Relaxed structures: CrRu2Si

Films of CrRu2Si with (110) faces were cut to different thicknesses. Each has the bulk's composition, and bare surfaces. Indices refer to the conventional cell of the ordered crystal (Fm-3m). The in-plane lattice was held at the bulk's, and all atoms relaxed.

CrRu2Si (Fm-3m), spin-polarized, not the ground state, relaxed in PBEsol (Quantum ESPRESSO):
{"group": "Fm-3m", "cell": {"a": 5.855}, "sites": [["Cr", "4b", 0, 0, 0.5], ["Ru", "8c", 0.25, 0.25, 0.25], ["Si", "4a", 0, 0, 0]]}

The (110) surface of CrRu2Si (Fm-3m), 4.1 Å film, spin-polarized, not the ground state, relaxed in PBEsol (Quantum ESPRESSO):
8
Lattice="4.14 0 0 0 5.8549 0 0 0 15.0722" pbc="T T F"
Cr 2.07 0 6.458
Si 2.07 2.927 6.521
Ru 0 1.504 6.596
Ru 0 4.351 6.596
Ru 2.07 1.424 8.476
Ru 2.07 4.431 8.476
Si 0 0 8.551
Cr 0 2.927 8.614

The (110) surface of CrRu2Si (Fm-3m), 6.2 Å film, spin-polarized, not the ground state, relaxed in PBEsol (Quantum ESPRESSO):
12
Lattice="4.14 0 0 0 5.8549 0 0 0 17.1444" pbc="T T F"
Cr 2.07 0 6.462
Si 2.07 2.927 6.501
Ru 0 1.481 6.612
Ru 0 4.374 6.612
Si 0 0 8.572
Ru 2.07 1.428 8.572
Cr 0 2.927 8.572
Ru 2.07 4.426 8.572
Ru 0 1.481 10.532
Ru 0 4.374 10.532
Si 2.07 2.927 10.643
Cr 2.07 0 10.683

The (110) surface of CrRu2Si (Fm-3m), 8.3 Å film, spin-polarized, not the ground state, relaxed in PBEsol (Quantum ESPRESSO):
16
Lattice="4.14 0 0 0 5.8549 0 0 0 19.2165" pbc="T T F"
Cr 2.07 0 6.465
Si 2.07 2.927 6.498
Ru 0 1.475 6.609
Ru 0 4.38 6.609
Cr 0 2.927 8.524
Si 0 0 8.566
Ru 2.07 1.454 8.588
Ru 2.07 4.401 8.588
Ru 0 1.473 10.628
Ru 0 4.381 10.628
Cr 2.07 0 10.692
Si 2.07 2.927 10.65
Ru 2.07 1.453 12.608
Ru 2.07 4.402 12.608
Si 0 0 12.719
Cr 0 2.927 12.751
